Crystal record: HfZr5In6 (Immm)

The starting structure is a calculated one from the Alexandria database (agm006115398).

Method
Our DFT code relaxed the cell in r2SCAN, with our DFT code's soft PAW datasets, plane waves to 500 eV, Gaussian smearing of 0.1 eV. That geometry also served for the hybrid HSE06 (our DFT code). A copy was also relaxed with PBEsol (our DFT code) and the machine-learned potential MACE-MPA-0.

Computing times, on virtual CPUs of a shared Intel Xeon server
Method | k-points | One run
r2SCAN (our DFT code) | 8×8×8 | 3.2 min on 2 CPUs
r2SCAN (VASP) | 8×8×8 | not given
PBEsol (our DFT code) | 8×8×8 | 2.1 min on 2 CPUs
r2SCAN+SOC (our DFT code) | 8×8×8 | 3.1 min on 8 CPUs
HSE06 (our DFT code) | 8×8×8 | 2 min on 16 CPUs
HISS (our DFT code) | 8×8×8 | 2.3 min on 16 CPUs
MACE-MPA-0 | n/a | under 1 s on 1 CPU
One run is the wall time to compute the 12-atom cell from scratch, at fixed geometry with those k-points, plus any analysis of its bands, orbitals and charges, which differs between methods.

HSE06 tends to make a metal's bands too wide and its moments too large, so a GGA is often nearer to measurement. The density of states is a broadened average over interpolated bands, and can be 20% or more from the value at the Fermi level itself.

Structure
The crystal is orthorhombic (Immm). Its primitive cell in POSCAR format:
HfZr5In6
1.0
4.4355 0 0
-2.2177 4.4386 6.6558
2.2177 -4.4386 6.6558
Zr In Hf
5 6 1
Direct
0.5 0.5 0.5
0 0.3332 0.3332
0 0.6669 0.6669
0.5 0.1652 0.1652
0.5 0.8348 0.8348
0.2501 0.7501 0.2499
0.7499 0.2499 0.7501
0.25 0.4163 0.9164
0.75 0.5837 0.0836
0.75 0.9164 0.4163
0.25 0.0836 0.5837
0 0 0

Properties
Property | Method and value
Formation energy (eV/atom) | r2SCAN gives −0.411, PBEsol gives −0.366, MACE-MPA-0 gives −0.296
Volume per atom (Å³) | r2SCAN gives 21.84, PBEsol gives 21.17, MACE-MPA-0 gives 22.10
Bulk modulus (GPa) | PBEsol gives 105, MACE-MPA-0 gives 103
Density of states within 0.4 eV of E_F (states/eV per atom) | r2SCAN gives 0.60, HSE06 gives 0.50, PBEsol gives 0.67
Shear modulus (GPa) | PBEsol gives 54, MACE-MPA-0 gives 48
Debye temperature from elasticity (K) | PBEsol gives 300, MACE-MPA-0 gives 286

It has no band gap in r2SCAN, and the states at the Fermi level are mainly Zr d. It has none in HSE06 or HISS either.

Stability
At 0 K, PBEsol finds no imaginary vibration at the zone centre.